Relaxed structures: Ge2ZrTiO6

In Ge2ZrTiO6, every Ti atom was replaced by Si or Hf. Each began in the structure of Ge2ZrTiO6, and the atoms and the lattice relaxed within its symmetry.

Ge2ZrHfO6 (Pmm2), unstable to distortion according to a learned potential, relaxed in PBEsol (VASP):
{"group": "Pmm2", "cell": {"a": 3.996, "b": 7.997, "c": 4.263}, "sites": [["Ge", "2g", 0, 0.2487, 0.8092], ["Hf", "1c", 0.5, 0, 0.4313], ["O", "1a", 0, 0, 0.5427], ["O", "1b", 0, 0.5, 0.5496], ["O", "1c", 0.5, 0, 0.9811], ["O", "1d", 0.5, 0.5, 0.9778], ["O", "2h", 0.5, 0.2484, 0.5461], ["Zr", "1d", 0.5, 0.5, 0.4266]]}
